Relaxed structures: Nb4Al3

In Nb4Al3, every Al atom was replaced by Ga, Cd, In or Sn. Each began in the structure of Nb4Al3, and the atoms and the lattice relaxed within its symmetry.

Nb4Ga3 (I4/mmm), relaxed in PBEsol (VASP):
{"group": "I4/mmm", "cell": {"a": 3.429, "c": 19.913}, "sites": [["Ga", "2a", 0, 0, 0], ["Ga", "4e", 0, 0, 0.2858], ["Nb", "4e", 0, 0, 0.1432], ["Nb", "4e", 0, 0, 0.4249]]}

Nb4Cd3 (I4/mmm), relaxed in PBEsol (VASP):
{"group": "I4/mmm", "cell": {"a": 3.423, "c": 22.634}, "sites": [["Cd", "2a", 0, 0, 0], ["Cd", "4e", 0, 0, 0.2868], ["Nb", "4e", 0, 0, 0.1329], ["Nb", "4e", 0, 0, 0.4222]]}

Nb4In3 (I4/mmm), relaxed in PBEsol (VASP):
{"group": "I4/mmm", "cell": {"a": 3.513, "c": 21.964}, "sites": [["In", "2a", 0, 0, 0], ["In", "4e", 0, 0, 0.2886], ["Nb", "4e", 0, 0, 0.1342], ["Nb", "4e", 0, 0, 0.4219]]}

Nb4Sn3 (I4/mmm), relaxed in PBEsol (VASP):
{"group": "I4/mmm", "cell": {"a": 3.566, "c": 21.064}, "sites": [["Nb", "4e", 0, 0, 0.1391], ["Nb", "4e", 0, 0, 0.4289], ["Sn", "2a", 0, 0, 0], ["Sn", "4e", 0, 0, 0.2909]]}

Nb4In3 (I4/mmm), held on the lattice of Nb4Al3, relaxed in r2SCAN (VASP):
{"group": "I4/mmm", "cell": {"a": 3.431, "c": 20.652}, "sites": [["In", "2a", 0, 0, 0], ["In", "4e", 0, 0, 0.2867], ["Nb", "4e", 0, 0, 0.1375], ["Nb", "4e", 0, 0, 0.423]]}

Nb4In3 (I4/mmm), held on the lattice of Nb4Al3, relaxed in PBEsol (VASP):
{"group": "I4/mmm", "cell": {"a": 3.412, "c": 20.502}, "sites": [["In", "2a", 0, 0, 0], ["In", "4e", 0, 0, 0.2867], ["Nb", "4e", 0, 0, 0.1375], ["Nb", "4e", 0, 0, 0.4233]]}
